Relaxed structures: InBO3

In InBO3, one B atom in 8 was replaced by Si, Hg or Pb. All runs used one cell of 40 atoms, in which the atoms and the lattice relaxed.

Si substituting for B in InBO3 (R-3c), 1 in 8, relaxed in PBE:
{"group": "R3", "cell": {"a": 9.903, "c": 15.862}, "sites": [["B", "3a", 0, 0, 0.7486], ["B", "9b", 0.0006, 0.4972, 0.2516], ["B", "9b", 0.0012, 0.5014, 0.7525], ["In", "3a", 0, 0, 0.0019], ["In", "3a", 0, 0, 0.5001], ["In", "9b", 0.0151, 0.5081, 0.4994], ["In", "9b", 0.1668, 0.8305, 0.3347], ["O", "9b", 0.0008, 0.6415, 0.7507], ["O", "9b", 0.0235, 0.3339, 0.5852], ["O", "9b", 0.0264, 0.1895, 0.0904], ["O", "9b", 0.0294, 0.8365, 0.5848], ["O", "9b", 0.1411, 0.0035, 0.7495], ["O", "9b", 0.1607, 0.1562, 0.2484], ["O", "9b", 0.1659, 0.4719, 0.0832], ["O", "9b", 0.1725, 0.6975, 0.5843], ["Si", "3a", 0, 0, 0.2286]]}

Hg substituting for B in InBO3 (R-3c), 1 in 8, spin-polarized, relaxed in PBE:
{"group": "R32", "cell": {"a": 9.969, "c": 15.856}, "sites": [["B", "3b", 0, 0, 0.5], ["B", "9d", 0, 0.489, 0], ["B", "9e", 0, 0.5007, 0.5], ["Hg", "3a", 0, 0, 0], ["In", "6c", 0, 0, 0.2477], ["In", "18f", 0.0133, 0.5096, 0.248], ["O", "9d", 0, 0.3493, 0], ["O", "9d", 0, 0.7963, 0], ["O", "9e", 0, 0.1384, 0.5], ["O", "9e", 0, 0.6407, 0.5], ["O", "18f", 0.0267, 0.1933, 0.8355], ["O", "18f", 0.041, 0.8496, 0.3353]]}
